Computed properties of Hf4TaN5 (I4/mmm)

Hf4TaN5 was built from Hf4NbN5 (I4/mmm; itself made from HfN by substitution) by replacing Nb by Ta.

The geometry is from PBE (VASP, 520 eV cutoff) under symmetry constraints. Values from the machine-learned potential PET-MAD-S 1.6 follow a separate relaxation.

Computing times, on virtual CPUs of a shared server
Method | k-points | One run
PBE (VASP) | 9×9×9 | 3.8 min on 2 CPUs
LAK (VASP) | 9×9×9 | 4.3 min on 8 CPUs
PET-MAD-S 1.6 | n/a | under 1 s on 1 CPU
One run is the wall time to compute the 10-atom cell from scratch, at fixed geometry with those k-points, plus any analysis of its bands, orbitals and charges, which differs between methods.

A machine-learned potential finds that this structure, once disturbed, distorts and gains at least 6 meV per atom. The density of states is a broadened average over interpolated bands, and can be 20% or more from the value at the Fermi level itself.

The crystal is tetragonal (I4/mmm). Its primitive cell in POSCAR format:
Hf4TaN5
1.0
0 -3.1872 0
0 0 -3.1872
11.2951 -1.5936 1.5936
N Ta Hf
5 1 4
Direct
0.5 0.5 0
0.8999 0.1001 0.2001
0.3015 0.6985 0.397
0.6985 0.3015 0.603
0.1001 0.8999 0.7999
0 0 0
0.5978 0.4022 0.8044
0.4022 0.5978 0.1956
0.7993 0.2007 0.4014
0.2007 0.7993 0.5986

Method | Formation energy (eV/atom) | Volume per atom (Å³) | Bulk modulus (GPa) | Density of states at E_F (states/eV per atom)
PBE | −1.574 | 11.47 | n/a | 0.33
PET-MAD-S 1.6 | −1.730 | 11.44 | 239 | n/a

It has no band gap in PBE, and the states at the Fermi level are mainly Hf d and Ta d. With 12×12×12 k-points in place of 9×9×9, PBE gives a density of states at E_F of 0.30 states/eV per atom.

At 0 K, PET-MAD-S 1.6 finds it unstable, with imaginary vibration in a supercell of 40 atoms (down to 185i cm⁻¹).